Relaxed structures: Sb4S3Te3

Sheets with different numbers of (100) layers were taken from layered Sb4S3Te3, stacked as in the bulk. Indices refer to the conventional cell of the ordered crystal (C2/m). Each sheet stands free in vacuum, and its atoms and in-plane lattice relaxed.

A sheet of Sb4S3Te3 (C2/m), 1 layer, relaxed in PBE+D3(BJ) (VASP):
10
Lattice="4.0635 0 0 0 7.0195 0 0 0 20.1067" pbc="T T F"
Te 0 2.287 6.467
S 2.032 5.859 6.705
Sb 0 4.784 8.1
Sb 2.032 1.019 8.226
S 0 0 10.053
Te 2.032 3.51 10.053
Sb 2.032 6.001 11.88
Sb 0 2.235 12.007
S 2.032 1.16 13.401
Te 0 4.733 13.64

A sheet of Sb4S3Te3 (C2/m), 2 layers, relaxed in PBE+D3(BJ) (VASP):
20
Lattice="4.0718 0 0 0 7.0326 0 0 0 29.6921" pbc="T T F"
Te 0 2.287 6.447
S 2.036 5.851 6.707
Sb 0 4.783 8.1
Sb 2.036 1.016 8.194
S 0 7.023 10.004
Te 2.036 3.492 10.054
Sb 2.036 6.021 11.811
Sb 0 2.234 12.017
S 2.036 1.132 13.398
Te 0 4.771 13.591
Te 2.036 3.293 16.101
S 0 6.933 16.295
Sb 2.036 5.831 17.675
Sb 0 2.044 17.881
Te 0 4.573 19.638
S 2.036 1.042 19.688
Sb 0 0.017 21.498
Sb 2.036 3.282 21.592
S 0 2.213 22.985
Te 2.036 5.778 23.245
